Crystal record: Ga4PAsSb2 (Cm)

The starting structure is that of GaAs (F-43m), with 1/2 of the As replaced by Sb and 1/4 of the As replaced by P in one ordered arrangement.

Structure relaxed by PBE in the program VASP. Relaxed separately: the machine-learned potential MACE-MPA-0.

Computing times, on virtual CPUs of a shared server
Method | k-points | One run
PBE (VASP) | 6×6×4 | 3.5 min on 1 CPU
SCAN (VASP) | 6×6×4 | 11 min on 2 CPUs
MACE-MPA-0 | n/a | under 1 s on 1 CPU
One run is the wall time to compute the 8-atom cell from scratch, at fixed geometry with those k-points, plus any analysis of its bands, orbitals and charges, which differs between methods.

The formation energy's elemental references include orthorhombic P.

Property | PBE | MACE-MPA-0
Formation energy (eV/atom) | −0.234 | −0.246
Volume per atom (Å³) | 25.91 | 25.74
Bulk modulus (GPa) | n/a | 56
Highest TO phonon at Γ (cm⁻¹) | 324 | 329

It has no band gap in PBE. Local-orbital PBE in the program CP2K has no result, as it failed a test of convergence.

At 0 K, PBE finds no imaginary vibration at the zone centre.

data_Ga4PAsSb2
_symmetry_space_group_name_H-M 'Cm'
_symmetry_Int_Tables_number 8
_cell_length_a 13.845
_cell_length_b 4.189
_cell_length_c 7.259
_cell_angle_alpha 90
_cell_angle_beta 100.07
_cell_angle_gamma 90
loop_
_atom_site_label
_atom_site_fract_x
_atom_site_fract_y
_atom_site_fract_z
P1 0.4368 0 0.8059
Ga1 0.9899 0 0.9745
Ga2 0.5061 0 0.5226
Ga3 0.2604 0 0.739
Ga4 0.7432 0 0.2651
As1 0.6905 0 0.5732
Sb1 0.185 0 0.054
Sb2 0.9382 0 0.3157